Relaxed structures: Ni6CuAgGa4

Biaxial strain was applied to Ni6CuAgGa4 in the (100) plane. Positive strain is tensile. Indices refer to the conventional cell of the ordered crystal (I4/mmm). On the tetragonal axes of the simpler crystal in which Ag and Cu aren't told apart, (100) is of the type {110}. The atoms and the rest of the lattice relaxed, so that the only stress is the imposed one.

Ni6CuAgGa4 (I4/mmm), +1% biaxial strain in the (100) plane, relaxed in r2SCAN:
{"group": "Immm", "cell": {"a": 3.982, "b": 4.058, "c": 18.119}, "sites": [["Ag", "2d", 0, 0.5, 0], ["Cu", "2b", 0, 0.5, 0.5], ["Ga", "4j", 0, 0.5, 0.1678], ["Ga", "4j", 0, 0.5, 0.3331], ["Ni", "4i", 0, 0, 0.0917], ["Ni", "4i", 0, 0, 0.25], ["Ni", "4i", 0, 0, 0.4077]]}

Ni6CuAgGa4 (I4/mmm), +1% biaxial strain in the (100) plane, relaxed in PBEsol:
{"group": "Immm", "cell": {"a": 3.991, "b": 4.067, "c": 17.878}, "sites": [["Ag", "2d", 0, 0.5, 0], ["Cu", "2b", 0, 0.5, 0.5], ["Ga", "4j", 0, 0.5, 0.1674], ["Ga", "4j", 0, 0.5, 0.3335], ["Ni", "4i", 0, 0, 0.0911], ["Ni", "4i", 0, 0, 0.25], ["Ni", "4i", 0, 0, 0.4083]]}

Ni6CuAgGa4 (I4/mmm), +1% biaxial strain in the (100) plane, relaxed in HSE06:
{"group": "Immm", "cell": {"a": 4.009, "b": 4.085, "c": 18.11}, "sites": [["Ag", "2d", 0, 0.5, 0], ["Cu", "2b", 0, 0.5, 0.5], ["Ga", "4j", 0, 0.5, 0.168], ["Ga", "4j", 0, 0.5, 0.3327], ["Ni", "4i", 0, 0, 0.0936], ["Ni", "4i", 0, 0, 0.2499], ["Ni", "4i", 0, 0, 0.4059]]}

Ni6CuAgGa4 (I4/mmm), +2% biaxial strain in the (100) plane, relaxed in r2SCAN:
{"group": "Immm", "cell": {"a": 3.946, "b": 4.098, "c": 18.298}, "sites": [["Ag", "2d", 0, 0.5, 0], ["Cu", "2b", 0, 0.5, 0.5], ["Ga", "4j", 0, 0.5, 0.1679], ["Ga", "4j", 0, 0.5, 0.333], ["Ni", "4i", 0, 0, 0.0916], ["Ni", "4i", 0, 0, 0.2499], ["Ni", "4i", 0, 0, 0.4072]]}

Ni6CuAgGa4 (I4/mmm), +2% biaxial strain in the (100) plane, relaxed in PBEsol:
{"group": "Immm", "cell": {"a": 3.955, "b": 4.108, "c": 18.055}, "sites": [["Ag", "2d", 0, 0.5, 0], ["Cu", "2b", 0, 0.5, 0.5], ["Ga", "4j", 0, 0.5, 0.1676], ["Ga", "4j", 0, 0.5, 0.3334], ["Ni", "4i", 0, 0, 0.0909], ["Ni", "4i", 0, 0, 0.2499], ["Ni", "4i", 0, 0, 0.4078]]}

Ni6CuAgGa4 (I4/mmm), +2% biaxial strain in the (100) plane, relaxed in HSE06:
{"group": "Immm", "cell": {"a": 3.973, "b": 4.125, "c": 18.289}, "sites": [["Ag", "2d", 0, 0.5, 0], ["Cu", "2b", 0, 0.5, 0.5], ["Ga", "4j", 0, 0.5, 0.1682], ["Ga", "4j", 0, 0.5, 0.3325], ["Ni", "4i", 0, 0, 0.0936], ["Ni", "4i", 0, 0, 0.2499], ["Ni", "4i", 0, 0, 0.4054]]}

Ni6CuAgGa4 (I4/mmm), +3% biaxial strain in the (100) plane, relaxed in r2SCAN:
{"group": "Immm", "cell": {"a": 3.909, "b": 4.139, "c": 18.477}, "sites": [["Ag", "2d", 0, 0.5, 0], ["Cu", "2b", 0, 0.5, 0.5], ["Ga", "4j", 0, 0.5, 0.1681], ["Ga", "4j", 0, 0.5, 0.3329], ["Ni", "4i", 0, 0, 0.0914], ["Ni", "4i", 0, 0, 0.2499], ["Ni", "4i", 0, 0, 0.4068]]}

Ni6CuAgGa4 (I4/mmm), +3% biaxial strain in the (100) plane, relaxed in PBEsol:
{"group": "Immm", "cell": {"a": 3.919, "b": 4.148, "c": 18.232}, "sites": [["Ag", "2d", 0, 0.5, 0], ["Cu", "2b", 0, 0.5, 0.5], ["Ga", "4j", 0, 0.5, 0.1677], ["Ga", "4j", 0, 0.5, 0.3333], ["Ni", "4i", 0, 0, 0.0907], ["Ni", "4i", 0, 0, 0.2499], ["Ni", "4i", 0, 0, 0.4074]]}

Ni6CuAgGa4 (I4/mmm), +3% biaxial strain in the (100) plane, relaxed in HSE06:
{"group": "Immm", "cell": {"a": 3.938, "b": 4.165, "c": 18.468}, "sites": [["Ag", "2d", 0, 0.5, 0], ["Cu", "2b", 0, 0.5, 0.5], ["Ga", "4j", 0, 0.5, 0.1683], ["Ga", "4j", 0, 0.5, 0.3324], ["Ni", "4i", 0, 0, 0.0937], ["Ni", "4i", 0, 0, 0.2498], ["Ni", "4i", 0, 0, 0.4049]]}

Ni6CuAgGa4 (I4/mmm), +3% biaxial strain in the (100) plane, other dimensions held, relaxed in r2SCAN:
{"group": "Immm", "cell": {"a": 4.018, "b": 4.139, "c": 18.477}, "sites": [["Ag", "2d", 0, 0.5, 0], ["Cu", "2b", 0, 0.5, 0.5], ["Ga", "4j", 0, 0.5, 0.168], ["Ga", "4j", 0, 0.5, 0.3328], ["Ni", "4i", 0, 0, 0.0928], ["Ni", "4i", 0, 0, 0.25], ["Ni", "4i", 0, 0, 0.4063]]}

Ni6CuAgGa4 (I4/mmm), +3% biaxial strain in the (100) plane, other dimensions held, relaxed in PBEsol:
{"group": "Immm", "cell": {"a": 4.027, "b": 4.148, "c": 18.232}, "sites": [["Ag", "2d", 0, 0.5, 0], ["Cu", "2b", 0, 0.5, 0.5], ["Ga", "4j", 0, 0.5, 0.1676], ["Ga", "4j", 0, 0.5, 0.3334], ["Ni", "4i", 0, 0, 0.0919], ["Ni", "4i", 0, 0, 0.25], ["Ni", "4i", 0, 0, 0.4071]]}

Ni6CuAgGa4 (I4/mmm), +3% biaxial strain in the (100) plane, other dimensions held, relaxed in HSE06:
{"group": "Immm", "cell": {"a": 4.044, "b": 4.165, "c": 18.468}, "sites": [["Ag", "2d", 0, 0.5, 0], ["Cu", "2b", 0, 0.5, 0.5], ["Ga", "4j", 0, 0.5, 0.1684], ["Ga", "4j", 0, 0.5, 0.3323], ["Ni", "4i", 0, 0, 0.0952], ["Ni", "4i", 0, 0, 0.2499], ["Ni", "4i", 0, 0, 0.404]]}
